Crystal record: TlMnSbI6 (P312)

The starting structure is a calculated one from the Alexandria database (agm005099968).

Method
The geometry is from HSE06 (our DFT code, 420 eV cutoff) under symmetry constraints. Values from r2SCAN (our DFT code) and the machine-learned potential SevenNet-0 follow a separate relaxation.

Computing times, on virtual CPUs of a shared AMD EPYC server
Method | k-points | One run
HSE06 (our DFT code) | 4×4×3 | 3.1 min on 6 CPUs
r2SCAN (our DFT code) | 4×4×3 | 65 s on 2 CPUs
r2SCAN+rVV10 (our DFT code) | 4×4×3 | 45 s on 2 CPUs
HISS (our DFT code) | 2×2×2 | 67 s on 2 CPUs
SevenNet-0 | n/a | under 1 s on 1 CPU
PBEsol+DMFT (w2dynamics) | 6×6×4 | not given
One run is the wall time to compute the 9-atom cell from scratch, at fixed geometry with those k-points, plus any analysis of its bands, orbitals and charges, which differs between methods. DMFT's k-points and times are for primitive cells, which can have fewer atoms, and one run covers its bands and all the iterations of its loop.

Spin-orbit coupling is left out of the properties listed below, though the crystal holds I, Sb and Tl. The formation energy's elemental references include the I2 molecule and antiferromagnetic fcc Mn. Bulk TlMnSbI6 was computed with parallel spins. At its relaxed geometry under PBEsol, the lower of two antiparallel starts ends within 15 meV per magnetic atom, so the true order is left open.

Structure
{"space_group": "P312 (No. 149)", "abc_angstrom": [7.65, 7.65, 7.771], "angles": [90, 90, 120], "sites": [["Mn", "1d", 0.3333, 0.6667, 0.5], ["Sb", "1f", 0.6667, 0.3333, 0.5], ["I", "6l", 0.0103, 0.6391, 0.2802], ["Tl", "1a", 0, 0, 0]]}

Properties
Property | HSE06 | r2SCAN | SevenNet-0
Band gap (eV) | 2.76 | 2.16 | n/a
Formation energy (eV/atom) | −0.717 | −0.760 | −0.619
Spin moment per atom (μB) | 0.56 | 0.56 | n/a
Volume per atom (Å³) | 43.76 | 42.80 | 44.12
Bulk modulus (GPa) | n/a | n/a | 12
Harmonic-mean electron mass (m_e) | n/a | 1.231 | n/a

In GPAW, PBEsol gives a harmonic-mean electron mass of 0.888 m_e (while in our DFT code it gives 0.977 m_e). Local-orbital PBEsol in the program GPAW disagrees on the harmonic-mean electron mass, giving 0.802 m_e. PBEsol in our DFT code disagrees on the band gap, giving 1.38 eV. Dynamical mean-field theory (PBEsol+DMFT in w2dynamics; U = 6.8 eV and J = 0.76 eV on Mn d; a static U of 3 eV on I p and 2 eV on Sb p) describes the paramagnet at 600 K. Such results depend on U and J, and a gap is typically 0.6 eV off. The paramagnet is an insulator, whose states are 9% Mn d just below the gap and 0% just above. It has a gap of about 2.7 eV and unscreened d moments of up to 4.9 μB.

Stability
At 0 K, PBEsol in our DFT code finds no imaginary vibration at the zone centre.